Relaxed structures: TiPdGe

In TiPdGe, every Pd atom was replaced by Cu, Rh or Pt. Each began in the structure of TiPdGe, and the atoms and the lattice relaxed within its symmetry.

TiPdGe (P-62m), relaxed in r2SCAN-L (VASP):
{"group": "P-62m", "cell": {"a": 6.643, "c": 3.706}, "sites": [["Ge", "1a", 0, 0, 0], ["Ge", "2d", "1/3", "2/3", 0.5], ["Pd", "3g", 0, 0.7394, 0.5], ["Ti", "3f", 0, 0.4104, 0]]}

TiCuGe (P-62m), relaxed in PBEsol (our DFT code):
{"group": "P-62m", "cell": {"a": 6.238, "c": 3.766}, "sites": [["Cu", "3g", 0, 0.7556, 0.5], ["Ge", "1a", 0, 0, 0], ["Ge", "2d", "1/3", "2/3", 0.5], ["Ti", "3f", 0, 0.4227, 0]]}

TiCuGe (P-62m), relaxed in r2SCAN-L (VASP):
{"group": "P-62m", "cell": {"a": 6.308, "c": 3.798}, "sites": [["Cu", "3g", 0, 0.755, 0.5], ["Ge", "1a", 0, 0, 0], ["Ge", "2d", "1/3", "2/3", 0.5], ["Ti", "3f", 0, 0.4209, 0]]}

TiRhGe (P-62m), unstable to distortion according to a learned potential, relaxed in PBEsol (our DFT code):
{"group": "P-62m", "cell": {"a": 6.4, "c": 3.76}, "sites": [["Ge", "1a", 0, 0, 0], ["Ge", "2d", "1/3", "2/3", 0.5], ["Rh", "3g", 0, 0.7498, 0.5], ["Ti", "3f", 0, 0.4242, 0]]}

TiRhGe (P-62m), unstable to distortion according to a learned potential, relaxed in r2SCAN-L (VASP):
{"group": "P-62m", "cell": {"a": 6.462, "c": 3.801}, "sites": [["Ge", "1a", 0, 0, 0], ["Ge", "2d", "1/3", "2/3", 0.5], ["Rh", "3g", 0, 0.7485, 0.5], ["Ti", "3f", 0, 0.4258, 0]]}

TiPtGe (P-62m), relaxed in PBEsol (our DFT code):
{"group": "P-62m", "cell": {"a": 6.53, "c": 3.753}, "sites": [["Ge", "1a", 0, 0, 0], ["Ge", "2d", "1/3", "2/3", 0.5], ["Pt", "3g", 0, 0.7392, 0.5], ["Ti", "3f", 0, 0.4135, 0]]}

TiPtGe (P-62m), relaxed in r2SCAN-L (VASP):
{"group": "P-62m", "cell": {"a": 6.611, "c": 3.775}, "sites": [["Ge", "1a", 0, 0, 0], ["Ge", "2d", "1/3", "2/3", 0.5], ["Pt", "3g", 0, 0.7363, 0.5], ["Ti", "3f", 0, 0.4119, 0]]}

TiCuGe (P-62m), held on the lattice of TiPdGe, relaxed in r2SCAN (our DFT code):
{"group": "P-62m", "cell": {"a": 6.593, "c": 3.716}, "sites": [["Cu", "3g", 0, 0.7489, 0.5], ["Ge", "1a", 0, 0, 0], ["Ge", "2d", "1/3", "2/3", 0.5], ["Ti", "3f", 0, 0.4124, 0]]}

TiCuGe (P-62m), held on the lattice of TiPdGe, relaxed in PBEsol (our DFT code):
{"group": "P-62m", "cell": {"a": 6.553, "c": 3.687}, "sites": [["Cu", "3g", 0, 0.7484, 0.5], ["Ge", "1a", 0, 0, 0], ["Ge", "2d", "1/3", "2/3", 0.5], ["Ti", "3f", 0, 0.413, 0]]}

TiCuGe (P-62m), held on the lattice of TiPdGe, relaxed in r2SCAN-L (VASP):
{"group": "P-62m", "cell": {"a": 6.643, "c": 3.706}, "sites": [["Cu", "3g", 0, 0.7466, 0.5], ["Ge", "1a", 0, 0, 0], ["Ge", "2d", "1/3", "2/3", 0.5], ["Ti", "3f", 0, 0.4105, 0]]}
